Ba3Mn2FeO9 (P3m1)

Ba3Mn2FeO9 was derived from Sr3Mn2FeO9 (P-3m1) by replacing Sr by Ba.

We optimised the atoms and lattice with plane-wave PBEsol in GPAW, keeping the symmetry. We then ran TM (VASP) on the result. For comparison we relaxed it with r2SCAN (VASP).

Computing times, on virtual CPUs of a shared Intel Xeon server
Method | k-points | One run
PBEsol (GPAW) | 7×7×5 | 5.2 min on 8 CPUs
r2SCAN (VASP) | 7×7×5 | not given
TM (VASP) | 7×7×5 | not given
HSE06 (VASP) | 4×4×3 | not given
PBEsol+DMFT (w2dynamics) | 8×8×6 | not given
One run is the wall time to compute the 15-atom cell from scratch, at fixed geometry with those k-points, plus any analysis of its bands, orbitals and charges, which differs between methods. DMFT's k-points and times are for primitive cells, which can have fewer atoms, and one run covers its bands and all the iterations of its loop.

The formation energy's elemental references include antiferromagnetic fcc Mn. TM is Tao and Mo's meta-GGA, which comes from an expansion of the density matrix. The density of states is a broadened average over interpolated bands, and can be 20% or more from the value at the Fermi level itself. Bulk Ba3Mn2FeO9 was computed with one antiparallel order, which can lower its symmetry. At its relaxed geometry under PBEsol, the parallel order ends about 35 meV per magnetic atom higher, and no other order was tried.

The crystal is trigonal (P3m1). Its primitive cell in extended XYZ format, in Å:
15
Lattice="5.5275 0 0 -2.7637 4.7869 0 0 0 6.7814" pbc="T T T"
O 2.764 0.025 0.035
O 4.124 2.381 0.035
O 1.404 2.381 0.035
O -1.356 3.974 4.569
O 4.131 0.806 2.265
O 0 1.626 4.569
O 2.764 3.175 2.265
O 1.356 3.974 4.569
O 1.396 0.806 2.265
Mn 0 3.191 5.584
Mn 2.764 1.596 1.079
Fe 0 0 3.284
Ba 0 0 6.761
Ba 0 3.191 2.241
Ba 2.764 1.596 4.521

Property | Method and value
Formation energy (eV/atom) | PBEsol gives −2.120
Spin moment per atom (μB) | PBEsol gives 0.27, r2SCAN gives 0.27, TM gives 0.27
Volume per atom (Å³) | PBEsol gives 11.96, r2SCAN gives 12.21
Density of states within 0.4 eV of E_F (states/eV per atom) | PBEsol gives 0.44, r2SCAN gives 0.46, TM gives 0.37

It has no band gap in PBEsol, and the states at the Fermi level are mainly Mn d and O p. Dynamical mean-field theory (PBEsol+DMFT in w2dynamics; U = 7.2 eV and J = 0.82 eV on Fe d; U = 6.8 eV and J = 0.76 eV on Mn d; a static U of 8 eV on O p) describes the paramagnet at 600 K. Such results depend on U and J, and some true Mott insulators stay metals. The paramagnet is a bad metal, in which d electrons of Mn and Fe scatter too strongly to form quasiparticles, so it has no mass enhancement. It has unscreened d moments of up to 3.7 μB.

The machine-learned potential MACE-MPA-0 relaxes the crystal into a higher symmetry, or very nearly so.